Relaxed structures: Cd3HgS2Se2

In Cd3HgS2Se2, one Se atom in 8 (next to 2 Cd and 2 Hg) was replaced by P, As or I. All runs used one cell of 32 atoms, in which the atoms and the lattice relaxed.

P substituting for Se (next to 2 Cd and 2 Hg) in Cd3HgS2Se2 (Pmm2), 1 in 8, relaxed in PBE (VASP):
{"group": "Fmm2", "cell": {"a": 17.049, "b": 17.077, "c": 12.244}, "sites": [["Cd", "8d", 0.1219, 0, 0.6286], ["Cd", "8d", 0.1262, 0, 0.1315], ["Cd", "16e", 0.1241, 0.2495, 0.1303], ["Cd", "16e", 0.2486, 0.1253, 0.3684], ["Hg", "8c", 0, 0.1101, 0.3787], ["Hg", "8c", 0, 0.1264, 0.8676], ["P", "4a", 0, 0, 0.5089], ["S", "16e", 0.1241, 0.125, 0.2489], ["S", "16e", 0.1267, 0.1251, 0.7485], ["Se", "4a", 0, 0, 0.0003], ["Se", "8b", 0.25, 0.25, 0.4997], ["Se", "8c", 0, 0.2476, 0.4983], ["Se", "8d", 0.2492, 0, 0.4989]]}

As substituting for Se (next to 2 Cd and 2 Hg) in Cd3HgS2Se2 (Pmm2), 1 in 8, relaxed in PBE (VASP):
{"group": "Fmm2", "cell": {"a": 17.099, "b": 17.101, "c": 12.29}, "sites": [["As", "4a", 0, 0, 0.5112], ["Cd", "8d", 0.1261, 0, 0.1302], ["Cd", "8d", 0.1264, 0, 0.6338], ["Cd", "16e", 0.1243, 0.25, 0.6296], ["Cd", "16e", 0.2481, 0.1258, 0.3688], ["Hg", "8c", 0, 0.1124, 0.3728], ["Hg", "8c", 0, 0.1267, 0.8692], ["S", "16e", 0.1252, 0.1252, 0.247], ["S", "16e", 0.1269, 0.1259, 0.7503], ["Se", "4a", 0, 0, 0.0003], ["Se", "8b", 0.25, 0.25, 0.4999], ["Se", "8c", 0, 0.2472, 0.4988], ["Se", "8d", 0.2494, 0, 0.4982]]}

I substituting for Se (next to 2 Cd and 2 Hg) in Cd3HgS2Se2 (Pmm2), 1 in 8, relaxed in PBE (VASP):
{"group": "Fmm2", "cell": {"a": 17.262, "b": 17.434, "c": 12.291}, "sites": [["Cd", "8c", 0, 0.1252, 0.6204], ["Cd", "8c", 0, 0.1374, 0.1048], ["Cd", "16e", 0.1257, 0.2496, 0.3793], ["Cd", "16e", 0.2481, 0.1273, 0.1206], ["Hg", "8d", 0.1242, 0, 0.8789], ["Hg", "8d", 0.1455, 0, 0.4049], ["I", "4a", 0, 0, 0.2446], ["S", "16e", 0.1258, 0.1292, 0.5038], ["S", "16e", 0.1261, 0.1271, 0.9972], ["Se", "4a", 0, 0, 0.7451], ["Se", "8b", 0.25, 0.25, 0.2503], ["Se", "8c", 0, 0.2494, 0.7501], ["Se", "8d", 0.2497, 0, 0.744]]}
